Relaxed structures from a DFT study of interstitial Zn in TiO2 (I41/amd)

They can include metastable forms and reference structures, such as a clean host or a free molecule. Learned potentials proposed many of the starting structures, and made any amorphous part.

A periodic cell (O48Ti24Zn, charge +2), relaxed in r2SCAN:
73
Lattice="0 0 9.58 -7.5551 7.5551 0 -9.4438 -1.8888 4.79" pbc="T T T"
Ti -3.739 2.841 1.18
Ti -7.476 6.696 1.181
O -5.638 2.809 1.584
O -9.459 6.502 1.551
O -7.549 2.777 3.153
O -3.774 2.814 3.173
O -11.349 6.612 3.152
O -7.572 6.618 3.153
Ti -5.699 -0.951 3.592
Ti -9.428 2.816 3.577
Ti -5.648 2.804 3.59
Ti -9.474 6.598 3.579
O -9.443 0.939 3.984
O -5.66 0.926 3.986
O -1.89 0.917 3.978
O -13.199 4.706 3.978
O -9.436 4.705 4.006
O -5.686 4.702 3.978
O -5.682 -0.958 5.568
O -9.475 -0.934 5.573
O -13.225 2.825 5.562
O -9.457 2.835 5.567
O -5.685 2.815 5.565
O -9.47 6.581 5.564
Ti -13.225 4.719 5.936
Ti -5.674 4.693 5.932
Ti -5.672 0.929 5.978
Ti -1.912 0.889 5.974
Ti -9.435 0.966 5.972
Ti -9.446 4.703 6.002
O -7.562 0.943 6.375
O -3.787 0.941 6.377
O -11.327 0.95 6.381
O -15.102 4.733 6.365
O -11.338 4.72 6.39
O -7.564 4.716 6.393
O -5.631 4.706 7.949
O -9.443 0.934 7.961
O -5.672 0.918 7.958
O -1.9 0.895 7.96
O -13.266 4.685 7.954
O -9.448 4.703 8.074
Ti -11.45 4.71 8.322
Ti -7.443 4.706 8.328
Ti -11.327 0.921 8.357
Ti -7.561 0.935 8.352
Ti -3.787 0.922 8.354
Ti -15.157 4.716 8.384
O -7.557 -0.961 8.777
O -11.347 2.813 8.787
O -7.518 2.818 8.782
O -3.765 2.816 8.778
O -11.37 6.591 8.784
O -7.532 6.6 8.787
Zn -9.456 4.712 10.233
O -11.332 0.902 10.363
O -7.592 0.915 10.361
O -3.775 0.944 10.363
O -15.141 4.701 10.355
O -11.417 4.705 10.365
O -7.495 4.708 10.364
Ti -7.608 -0.983 10.758
Ti -11.426 2.717 10.755
Ti -7.449 2.728 10.771
Ti -11.456 6.687 10.773
O -9.446 2.922 11.135
O -9.466 -0.959 11.171
O -5.712 -0.936 11.165
O -13.243 2.806 11.155
O -11.326 2.783 12.73
O -7.569 -0.97 12.754
Ti -9.463 -0.955 13.148
Ti -13.183 2.806 13.173

A periodic cell (O48Ti24Zn, charge +2), relaxed in r2SCAN:
73
Lattice="0 0 9.58 -7.5551 7.5551 0 -9.4438 -1.8888 4.79" pbc="T T T"
Ti -3.74 2.877 1.193
Ti -7.447 6.725 1.195
O -5.639 2.839 1.594
O -9.45 6.63 1.582
O -7.548 2.799 3.164
O -3.772 2.832 3.181
O -11.339 6.629 3.165
O -7.553 6.616 3.163
Ti -5.678 -0.938 3.605
Ti -9.439 2.793 3.607
Ti -5.659 2.828 3.604
Ti -9.455 6.643 3.612
O -9.448 0.939 3.999
O -5.656 0.944 3.998
O -1.872 0.948 3.998
O -13.196 4.727 3.996
O -9.435 4.721 3.961
O -5.672 4.716 3.995
O -9.438 -0.913 5.588
O -5.678 -0.939 5.58
O -13.228 2.847 5.574
O -9.452 2.844 5.574
O -5.684 2.832 5.578
O -9.464 6.601 5.573
Ti -5.666 0.945 5.985
Ti -1.904 0.915 5.995
Ti -9.429 0.973 6.002
Ti -13.192 4.741 5.968
Ti -9.443 4.719 5.989
Ti -5.696 4.705 5.964
O -11.325 0.964 6.392
O -7.554 0.963 6.389
O -3.782 0.955 6.39
O -15.083 4.742 6.382
O -11.327 4.738 6.394
O -7.565 4.734 6.394
O -9.44 0.948 7.973
O -5.666 0.936 7.97
O -1.892 0.913 7.972
O -13.228 4.707 7.972
O -9.443 4.714 8
O -5.66 4.717 7.97
Ti -11.332 0.95 8.365
Ti -7.551 0.936 8.362
Ti -3.781 0.958 8.36
Ti -15.121 4.721 8.394
Ti -11.374 4.731 8.358
Ti -7.514 4.714 8.359
O -7.553 -0.951 8.784
O -11.337 2.829 8.803
O -7.527 2.826 8.8
O -3.757 2.84 8.784
O -11.35 6.618 8.803
O -7.533 6.615 8.804
O -11.362 0.917 10.378
O -7.556 0.916 10.372
O -3.796 0.98 10.374
O -15.134 4.714 10.367
O -11.353 4.725 10.383
O -7.55 4.723 10.381
Ti -7.595 -0.984 10.774
Ti -11.446 2.725 10.77
Ti -7.441 2.717 10.773
Zn -9.45 4.728 10.778
Ti -11.451 6.735 10.772
O -9.458 -0.933 11.181
O -5.699 -0.93 11.175
O -13.253 2.837 11.168
O -9.445 2.825 11.164
O -11.336 2.815 12.742
O -7.561 -0.96 12.761
Ti -9.449 -0.953 13.154
Ti -13.214 2.838 13.181

A periodic cell (O96Ti48Zn, charge +2), relaxed in r2SCAN:
145
Lattice="0 -7.5551 9.58 0 7.5551 9.58 -11.3326 -7.5551 0" pbc="T T T"
O -3.845 -2.832 0.812
Ti -11.224 -8.405 1.21
Ti -7.598 -4.725 1.193
O -5.701 -4.735 1.604
O -1.888 -1.03 1.559
O -11.328 -8.458 3.172
O -3.78 -4.764 3.172
O -7.561 -4.719 3.189
O -3.781 -0.903 3.171
Ti -9.426 -8.494 3.611
Ti -9.447 -4.725 3.602
Ti -5.684 -4.727 3.612
Ti -1.891 -0.925 3.598
O -9.436 -6.607 4.003
O -5.669 -6.615 4.003
O -5.643 -2.833 3.99
O -1.886 -2.833 3.965
O -1.886 0.958 3.997
O -9.444 -8.499 5.579
O -9.45 -4.722 5.587
O -5.67 -4.722 5.579
O -1.891 -4.719 5.559
O -5.671 -0.944 5.579
O -1.892 -0.946 5.559
O -1.891 2.836 5.61
Ti -9.457 -10.388 5.974
Ti -9.439 -6.611 5.99
Ti -5.674 -6.612 5.991
Ti -9.4 -2.834 5.961
Ti -5.652 -2.834 5.972
Ti -1.888 -2.833 5.962
Ti -1.889 0.946 5.989
O -7.556 -6.609 6.393
O -3.779 -6.598 6.393
O -11.325 -2.832 6.416
O -7.537 -2.832 6.384
O -3.77 -2.831 6.38
O -0.008 -2.831 6.381
O -3.779 0.937 6.393
O -0.001 0.936 6.393
O -9.464 -10.39 7.966
O -9.444 -6.61 7.975
O -5.668 -6.613 7.975
O -1.889 -6.628 7.974
O -9.392 -2.833 7.969
O -5.645 -2.834 7.965
O -1.888 -2.835 7.954
O -5.668 0.946 7.976
O -1.89 0.959 7.973
O -1.888 4.722 8.107
Ti -11.212 -2.834 8.339
Ti -7.61 -10.388 8.387
Ti -7.557 -6.609 8.382
Ti -3.781 -6.601 8.363
Ti -7.499 -2.832 8.387
Ti -3.762 -2.832 8.367
Ti -0.016 -2.832 8.368
Ti -7.557 0.945 8.383
Ti -3.781 0.938 8.363
Ti 0 0.938 8.363
O -7.575 -8.5 8.789
O -3.812 -8.499 8.802
O -11.296 -4.722 8.802
O -7.531 -4.721 8.79
O -3.766 -4.721 8.788
O -0.008 -4.721 8.789
O -11.296 -0.944 8.804
O -7.53 -0.945 8.79
O -3.765 -0.945 8.788
O -0.008 -0.945 8.788
O -3.809 2.833 8.804
Zn -1.891 4.724 10.276
O -7.58 -10.388 10.371
O -7.557 -6.61 10.37
O -3.766 -6.59 10.378
O -0.016 -6.59 10.38
O -11.268 -2.834 10.392
O -7.533 -2.833 10.371
O -3.776 -2.833 10.364
O -0.006 -2.833 10.364
O -7.557 0.944 10.37
O -3.768 0.924 10.379
O -0.015 0.925 10.377
Ti -7.601 -8.498 10.771
Ti -3.889 -8.406 10.792
Ti -11.221 -4.814 10.791
Ti -7.508 -4.724 10.772
Ti -3.763 -4.697 10.783
Ti -0.011 -4.695 10.784
Ti -3.764 -0.971 10.783
Ti -0.013 -0.97 10.783
Ti -7.51 -0.943 10.774
Ti -3.884 2.739 10.789
O -1.889 2.922 11.14
O -9.46 -12.28 11.189
O -9.46 -8.492 11.189
O -5.703 -8.482 11.184
O -9.407 -4.736 11.183
O -5.649 -4.725 11.189
O -1.888 -4.699 11.199
O -1.889 -0.962 11.199
O -9.408 -0.927 11.183
O -5.649 -0.938 11.189
O -7.562 -8.505 12.77
O -11.328 -4.764 12.75
O -7.547 -4.719 12.77
O -3.773 -4.707 12.774
O -0.003 -4.707 12.773
O -7.547 -0.951 12.77
O -3.773 -0.963 12.773
O -0.004 -0.962 12.773
Ti -9.45 -8.495 13.183
Ti -5.689 -8.494 13.194
Ti -9.422 -4.726 13.192
Ti -5.66 -4.724 13.182
Ti -1.888 -4.707 13.194
Ti -1.889 -0.957 13.194
Ti -5.662 -0.94 13.181
Ti -1.887 2.816 13.178
O -9.434 -10.388 13.582
O -9.438 -6.614 13.583
O -5.669 -6.607 13.583
O -9.461 -2.833 13.57
O -5.67 -2.833 13.583
O -1.885 -2.833 13.638
O -1.887 0.931 13.577
O -9.451 -8.499 15.167
O -9.444 -4.721 15.159
O -5.665 -4.722 15.167
O -5.664 -0.944 15.167
O -1.89 -0.946 15.19
Ti -5.708 -2.834 15.543
Ti -9.439 -6.612 15.571
Ti -5.674 -6.61 15.572
Ti -1.886 -2.833 15.613
Ti -1.89 0.942 15.569
O -7.557 -6.609 15.974
O -7.572 -2.831 15.964
O -3.784 -2.832 15.996
O -0.002 0.957 15.974
O -5.716 -2.837 17.549
O -9.444 -6.614 17.556
Ti -3.895 -2.829 17.918
Ti -0.001 0.953 17.944
O -7.576 -4.721 18.369

A periodic cell (O48Ti24Zn, charge +2), relaxed in HSE06:
73
Lattice="0 0 9.58 -7.5551 7.5551 0 -9.4438 -1.8888 4.79" pbc="T T T"
Ti -3.741 2.839 1.18
Ti -7.465 6.701 1.182
O -5.641 2.804 1.596
O -9.454 6.5 1.559
O -7.554 2.782 3.14
O -11.347 6.617 3.139
O -7.568 6.619 3.14
O -3.774 2.815 3.161
Ti -5.702 -0.948 3.591
Ti -9.433 2.816 3.581
Ti -5.649 2.805 3.59
Ti -9.471 6.598 3.584
O -9.446 0.942 3.994
O -5.665 0.928 3.997
O -1.891 0.914 3.99
O -13.203 4.709 3.992
O -9.44 4.705 4.016
O -5.686 4.704 3.993
O -13.22 2.823 5.549
O -5.681 -0.959 5.552
O -9.467 -0.938 5.561
O -9.453 2.834 5.559
O -5.681 2.817 5.551
O -9.466 6.581 5.556
Ti -13.227 4.718 5.935
Ti -5.671 4.693 5.934
Ti -5.671 0.929 5.976
Ti -1.909 0.891 5.973
Ti -9.434 0.963 5.972
Ti -9.447 4.703 5.997
O -11.329 0.946 6.393
O -7.562 0.941 6.388
O -3.785 0.935 6.388
O -15.103 4.732 6.376
O -11.338 4.715 6.408
O -7.565 4.71 6.408
O -9.445 0.939 7.947
O -5.672 0.922 7.943
O -1.9 0.899 7.946
O -13.262 4.692 7.94
O -5.638 4.707 7.939
O -9.45 4.703 8.072
Ti -11.459 4.709 8.323
Ti -7.439 4.706 8.326
Ti -11.328 0.918 8.356
Ti -7.562 0.933 8.351
Ti -3.788 0.927 8.351
Ti -15.154 4.719 8.383
O -7.564 -0.961 8.789
O -11.354 2.81 8.799
O -7.519 2.817 8.794
O -3.767 2.818 8.788
O -11.373 6.593 8.794
O -7.533 6.601 8.8
Zn -9.454 4.711 10.248
O -15.139 4.7 10.34
O -11.335 0.906 10.35
O -7.582 0.918 10.35
O -3.775 0.94 10.351
O -11.401 4.705 10.353
O -7.506 4.707 10.352
Ti -7.604 -0.983 10.759
Ti -11.435 2.712 10.757
Ti -7.441 2.721 10.771
Ti -11.46 6.69 10.771
O -9.446 2.92 11.142
O -9.461 -0.962 11.182
O -5.706 -0.936 11.176
O -13.242 2.801 11.165
O -7.571 -0.968 12.741
O -11.332 2.785 12.72
Ti -9.464 -0.952 13.145
Ti -13.189 2.807 13.173

A periodic cell (O48Ti24Zn, charge +1, net moment 1 μB), relaxed in HSE06:
73
Lattice="0 0 9.58 -7.5551 7.5551 0 -9.4438 -1.8888 4.79" pbc="T T T"
Ti -3.742 2.842 1.183
Ti -7.464 6.701 1.185
O -5.645 2.806 1.596
O -9.46 6.498 1.558
O -7.559 2.782 3.142
O -11.351 6.619 3.139
O -7.575 6.624 3.142
O -3.78 2.82 3.164
Ti -5.693 -0.948 3.598
Ti -9.428 2.816 3.589
Ti -5.646 2.807 3.596
Ti -9.465 6.6 3.588
O -9.452 0.937 3.987
O -5.672 0.926 3.992
O -1.899 0.918 3.985
O -13.205 4.704 3.989
O -9.449 4.703 4.009
O -5.696 4.705 3.99
O -13.217 2.816 5.549
O -5.669 -0.961 5.552
O -9.461 -0.941 5.562
O -9.44 2.827 5.556
O -5.673 2.817 5.552
O -9.455 6.585 5.555
Ti -13.227 4.722 5.941
Ti -5.681 4.691 5.934
Ti -5.678 0.929 5.976
Ti -1.917 0.893 5.97
Ti -9.437 0.965 5.975
Ti -9.453 4.706 5.995
O -11.335 0.946 6.392
O -7.561 0.933 6.387
O -3.779 0.929 6.387
O -15.107 4.731 6.375
O -11.336 4.705 6.406
O -7.556 4.703 6.41
O -9.447 0.946 7.95
O -5.669 0.924 7.948
O -1.895 0.896 7.947
O -13.265 4.701 7.945
O -5.632 4.705 7.944
O -9.447 4.705 8.082
Ti -7.56 0.929 8.345
Ti -3.785 0.925 8.346
Ti -11.454 4.707 8.315
Ti -7.439 4.703 8.322
Ti -11.326 0.92 8.353
Ti -15.147 4.716 8.381
O -7.575 -0.955 8.787
O -11.364 2.816 8.797
O -7.52 2.82 8.793
O -3.766 2.814 8.786
O -11.377 6.596 8.793
O -7.532 6.598 8.798
Zn -9.453 4.712 10.248
O -15.13 4.706 10.341
O -11.327 0.91 10.351
O -7.58 0.922 10.351
O -3.773 0.939 10.351
O -11.402 4.708 10.354
O -7.504 4.706 10.354
Ti -7.609 -0.985 10.756
Ti -11.443 2.714 10.756
Ti -7.445 2.722 10.771
Ti -11.463 6.692 10.769
O -9.445 2.926 11.141
O -9.455 -0.965 11.182
O -5.707 -0.932 11.176
O -13.238 2.795 11.165
O -7.569 -0.97 12.742
O -11.332 2.784 12.719
Ti -9.457 -0.954 13.146
Ti -13.187 2.807 13.177

A periodic cell (O48Ti24Zn, charge +2), relaxed in DD-RSH-CAM:
73
Lattice="0 0 9.58 -7.5551 7.5551 0 -9.4438 -1.8888 4.79" pbc="T T T"
Ti -3.743 2.839 1.18
Ti -7.463 6.702 1.179
O -5.644 2.802 1.606
O -9.452 6.498 1.566
O -7.554 2.782 3.131
O -11.345 6.622 3.13
O -7.564 6.624 3.13
O -3.778 2.814 3.15
Ti -5.698 -0.948 3.592
Ti -9.434 2.815 3.579
Ti -5.651 2.805 3.592
Ti -9.469 6.599 3.58
O -9.447 0.941 4.003
O -5.668 0.928 4.008
O -1.892 0.915 4.001
O -13.208 4.707 4.002
O -9.444 4.705 4.026
O -5.683 4.705 4.003
O -5.68 -0.959 5.542
O -13.22 2.823 5.54
O -9.45 2.834 5.545
O -5.677 2.817 5.542
O -9.462 6.58 5.543
O -9.454 -0.937 5.551
Ti -13.226 4.719 5.935
Ti -5.673 4.693 5.933
Ti -5.672 0.929 5.977
Ti -1.909 0.891 5.975
Ti -9.435 0.964 5.974
Ti -9.448 4.704 5.998
O -11.331 0.941 6.4
O -7.562 0.94 6.397
O -3.785 0.929 6.397
O -15.101 4.733 6.385
O -11.337 4.713 6.419
O -7.566 4.707 6.419
O -9.447 0.94 7.937
O -5.672 0.923 7.933
O -1.897 0.905 7.936
O -13.261 4.699 7.931
O -5.639 4.706 7.931
O -9.45 4.704 8.071
Ti -7.562 0.934 8.349
Ti -3.787 0.924 8.349
Ti -11.455 4.709 8.326
Ti -7.444 4.705 8.328
Ti -11.331 0.921 8.353
Ti -15.153 4.72 8.386
O -7.568 -0.96 8.799
O -11.369 2.809 8.806
O -7.511 2.816 8.803
O -3.769 2.815 8.798
O -11.383 6.595 8.803
O -7.522 6.602 8.806
O -11.343 0.905 10.34
O -7.571 0.918 10.341
O -3.783 0.94 10.341
O -15.134 4.701 10.332
O -11.392 4.705 10.342
Zn -9.452 4.709 10.263
O -7.513 4.707 10.34
Ti -7.602 -0.981 10.76
Ti -11.438 2.711 10.755
Ti -7.445 2.721 10.77
Ti -11.457 6.691 10.771
O -9.449 2.92 11.148
O -9.46 -0.963 11.19
O -5.704 -0.937 11.186
O -13.244 2.796 11.174
O -7.567 -0.964 12.731
O -11.336 2.782 12.71
Ti -9.46 -0.954 13.144
Ti -13.19 2.805 13.175

A periodic cell (O48Ti24Zn, charge +1, net moment 1 μB), relaxed in DD-RSH-CAM:
73
Lattice="0 0 9.58 -7.5551 7.5551 0 -9.4438 -1.8888 4.79" pbc="T T T"
Ti -3.745 2.841 1.179
Ti -7.46 6.701 1.178
O -5.644 2.801 1.605
O -9.457 6.513 1.554
O -7.55 2.772 3.13
O -3.784 2.829 3.145
O -11.352 6.634 3.129
O -7.574 6.631 3.132
Ti -5.688 -0.955 3.594
Ti -9.43 2.809 3.583
Ti -5.65 2.81 3.594
Ti -9.462 6.601 3.584
O -9.448 0.905 3.967
O -5.67 0.927 4.005
O -1.895 0.954 3.964
O -13.187 4.71 4.016
O -9.446 4.707 3.971
O -5.707 4.702 4.014
O -5.685 -0.954 5.543
O -9.457 -0.949 5.542
O -13.228 2.817 5.545
O -9.439 2.756 5.492
O -5.667 2.811 5.543
O -9.46 6.658 5.492
Ti -5.676 0.931 5.974
Ti -1.914 0.896 5.954
Ti -9.437 0.965 5.951
Ti -13.218 4.725 5.961
Ti -9.458 4.709 5.988
Ti -5.688 4.692 5.962
O -11.336 0.933 6.394
O -7.556 0.924 6.396
O -3.789 0.94 6.396
O -15.108 4.725 6.394
O -11.408 4.712 6.455
O -7.494 4.699 6.456
O -5.672 0.926 7.929
O -1.9 0.883 7.924
O -9.445 0.967 7.926
O -13.289 4.707 7.968
O -5.613 4.705 7.966
O -9.454 4.705 8.116
Ti -11.325 0.927 8.344
Ti -7.564 0.93 8.345
Ti -3.78 0.921 8.343
Ti -11.448 4.704 8.333
Ti -7.45 4.7 8.332
Ti -15.154 4.711 8.394
O -7.584 -0.954 8.8
O -11.383 2.818 8.804
O -7.505 2.807 8.803
O -3.755 2.812 8.8
O -11.39 6.606 8.805
O -7.516 6.595 8.805
O -11.336 0.918 10.331
O -7.567 0.916 10.343
O -3.785 0.942 10.344
O -15.127 4.707 10.335
Zn -9.452 4.708 10.305
O -11.401 4.709 10.355
O -7.504 4.702 10.355
Ti -7.603 -0.981 10.761
Ti -11.444 2.715 10.761
Ti -7.447 2.719 10.769
Ti -11.455 6.697 10.77
O -9.444 2.903 11.135
O -9.453 -0.954 11.185
O -5.702 -0.936 11.185
O -13.238 2.799 11.185
O -7.562 -0.98 12.725
O -11.328 2.778 12.71
Ti -9.46 -0.963 13.132
Ti -13.186 2.808 13.184
